Relaxed structures: Y2Sc3AlN6

In Y2Sc3AlN6, a fraction x of the Y atoms was replaced by In. Every composition used one cell of 12 atoms with 2 of these sites, and the atoms and the lattice relaxed.

In2Sc3AlN6 (Cm), relaxed in PBEsol (VASP):
{"group": "Cm", "cell": {"a": 10.516, "b": 3.17, "c": 8.951, "beta": 115.53}, "sites": [["Al", "2a", 0.1683, 0.5, 0.3364], ["In", "2a", 0.0004, 0, 0.9999], ["In", "2a", 0.336, 0, 0.1715], ["N", "2a", 0.02, 0, 0.263], ["N", "2a", 0.1647, 0.5, 0.5775], ["N", "2a", 0.1688, 0.5, 0.0999], ["N", "2a", 0.3247, 0, 0.9086], ["N", "2a", 0.325, 0, 0.4175], ["N", "2a", 0.4994, 0.5, 0.7412], ["Sc", "2a", 0.1649, 0.5, 0.829], ["Sc", "2a", 0.33, 0, 0.66], ["Sc", "2a", 0.4978, 0.5, 0.4954]]}
